Magnetic moments of Ba2NiGe2O7 (P21212)

The starting structure is that of Ba2CoSi2O7 (P-421m), with Co replaced by Ni, and Si replaced by Ge.

Method
VASP relaxed the atoms and the lattice in PBE+U, with PBE PAW potentials (O, Ni_pv, Ge_d, Ba_sv_GW), a 520 eV cutoff, Gaussian smearing of 0.05 eV, U = 6.2 eV on Ni d and 3×3×4 k-points along the computed cell's own vectors. r2SCAN was run once at that geometry, with no U, from the same starting spins. The spins are collinear and spin–orbit coupling is left out, so no moment has an orbital part. An atom's moment is the part within a sphere round it, so the atoms' moments needn't add up to the cell's. In a test, such moments on V to Ni lay typically 0.2 to 0.4 μB from measured ordered moments. In a test, a search of spin orders like the one below ended with antiparallel spins for three in four known antiferromagnets, and with parallel ones for seven in eight ferromagnets.

Computing times, on virtual CPUs of a shared Intel Xeon server
Method | k-points | Work | Runs | Total CPU time
PBE+U (VASP) | 3×3×4 | 1 cell of 24 atoms, relaxed | 13 | 22 h
r2SCAN (VASP) | 3×3×4 | 1 cell of 24 atoms, fixed geometry | 1 | 2.7 h
A total includes any relaxation, mostly from another method's geometry, and further runs for band edges, spin states, other properties or references, whose cells and meshes can differ.

The PBE+U formation energy is against the pure elements, each relaxed by the same method but with no U on Ni. It includes the fitted corrections of Wang et al. (2021) that the Materials Project uses: −0.687 eV for each O and −2.541 eV for each Ni. In a test on known compounds, such values lay typically 0.05 eV per atom from measured enthalpies, and over 0.18 in one case of ten. It doesn't show whether the crystal is stable against other compounds.

Structure
The crystal is orthorhombic (P21212). Its 24-atom cell in JSON:
{"lattice_angstrom": [[8.5762, 0.0, 0.0], [0.0, 8.398, 0.0], [0.0, 0.0, 5.5761]], "species": ["O", "O", "O", "O", "O", "O", "O", "O", "O", "O", "O", "O", "O", "O", "Ni", "Ni", "Ge", "Ge", "Ge", "Ge", "Ba", "Ba", "Ba", "Ba"], "fractional": [[0.9998, 0.4995, 0.6615], [0.4998, 0.9995, 0.3372], [0.8681, 0.6428, 0.2228], [0.6315, 0.1428, 0.7759], [0.3681, 0.8562, 0.7759], [0.1315, 0.3562, 0.2228], [0.9226, 0.8218, 0.6848], [0.8115, 0.0837, 0.3176], [0.1882, 0.9153, 0.3176], [0.0771, 0.1772, 0.6848], [0.5771, 0.3218, 0.3139], [0.4226, 0.6772, 0.3139], [0.3115, 0.4153, 0.6811], [0.6882, 0.5837, 0.6811], [0.4998, 0.4995, 0.5185], [0.9998, 0.9995, 0.4802], [0.8633, 0.6444, 0.5358], [0.6363, 0.1444, 0.4629], [0.3633, 0.8547, 0.4629], [0.1363, 0.3547, 0.5358], [0.831, 0.3365, 0.0084], [0.331, 0.1625, 0.9903], [0.6686, 0.8365, 0.9903], [0.1686, 0.6625, 0.0084]]}

Spin moments in μB, in the same order of atoms:
PBE+U: 0.00 0.00 0.00 0.00 0.00 0.00 0.03 0.03 0.03 0.03 0.03 0.03 0.03 0.03 1.80 1.80 0.00 0.00 0.00 0.00 0.00 0.00 0.00 0.00
r2SCAN: 0.00 0.00 0.00 0.00 0.00 0.00 0.05 0.05 0.05 0.05 0.05 0.05 0.05 0.05 1.69 1.69 0.00 0.00 0.00 0.00 0.00 0.00 0.00 0.00

Results
Net spin moment of the 24-atom cell: PBE+U gives 4.00 μB, r2SCAN gives 4.00 μB
Formation energy: PBE+U gives −2.473 eV/atom
Volume: PBE+U gives 16.73 Å³ per atom

In PBE+U the state given has parallel spins, and a gap at the computed k-points. Its spins started with sizes of 3 μB on Ni. The crystal was first relaxed from a start with parallel spins, and one other pattern of signs was then tried at that geometry. The first state was taken further. The other had antiparallel spins that cancel, and lay 87 meV per atom of Ni above it. An order that wasn't tried may lie lower. While the symmetry was kept, the lowest of these states had partly filled d levels and no gap. So it was relaxed again with no symmetry, which lets the d orbitals fill otherwise. That lowered it by 101 meV per atom, and gave the structure and values here. The orders weren't compared again. Any distortions of under 0.02 Å were then averaged out. The crystal started in the space group P-421m and ended in P21212. That change may belong to this one state at 0 K, and need not be seen in a sample.